Crystal record: In5Al3P4Sb4 (R3m)

This crystal was built from In5Al3As4Sb4 (R3m; itself made from InAs by substitution) by replacing As by P.

Structure relaxed by r2SCAN in our DFT code. Relaxed separately: the hybrid HSE06 (our DFT code), PBEsol (our DFT code) and the machine-learned potential PET-OMAD-S.

Computing times, on virtual CPUs of a shared AMD EPYC server
Method | k-points | One run
r2SCAN (our DFT code) | 6×6×6 | 1.8 min on 2 CPUs
r2SCAN (VASP) | 6×6×6 | not given
PBEsol (our DFT code) | 6×6×6 | 1.9 min on 1 CPU
r2SCAN+D3(BJ)-ATM+SOC (our DFT code) | 6×6×6 | 80 s on 8 CPUs
HSE06 (our DFT code) | 6×6×6 | 83 s on 16 CPUs
HSE03 (our DFT code) | 6×6×6 | 74 s on 16 CPUs
PET-OMAD-S | n/a | under 1 s on 1 CPU
One run is the wall time to compute the 16-atom cell from scratch, at fixed geometry with those k-points, plus any analysis of its bands, orbitals and charges, which differs between methods.

Spin-orbit coupling is left out of the properties listed below, though the crystal holds Sb. The formation energy's elemental references include orthorhombic P.

The crystal is trigonal (R3m). Its primitive cell in POSCAR format:
In5Al3P4Sb4
1.0
-4.2988 0 0
2.1494 -3.7229 0
2.1494 1.241 28.1441
Al P In Sb
3 4 5 4
Direct
0.6845 0.3423 0.0268
0.1813 0.0907 0.272
0.2003 0.6001 0.8004
0.003 0.0015 0.0044
0.7404 0.3702 0.1106
0.9986 0.4993 0.498
0.2562 0.6281 0.8843
0.4259 0.713 0.1389
0.9383 0.4692 0.4075
0.6841 0.8421 0.5262
0.4453 0.2226 0.6679
0.942 0.971 0.9129
0.4931 0.7465 0.2396
0.2442 0.1221 0.3663
0.751 0.8755 0.6265
0.5118 0.2559 0.7677

Property | Method and value
Band gap (eV) | r2SCAN gives 0.00, HSE06 gives 0.19, PBEsol gives 0.00
Formation energy (eV/atom) | r2SCAN gives −0.301, HSE06 gives −0.284, PBEsol gives −0.145, PET-OMAD-S gives −0.147
Volume per atom (Å³) | r2SCAN gives 28.15, HSE06 gives 28.03, PBEsol gives 27.78, PET-OMAD-S gives 27.70
Bulk modulus (GPa) | PET-OMAD-S gives 54

It has no band gap in r2SCAN.

At 0 K, PET-OMAD-S finds no imaginary vibration in a supercell of 64 atoms.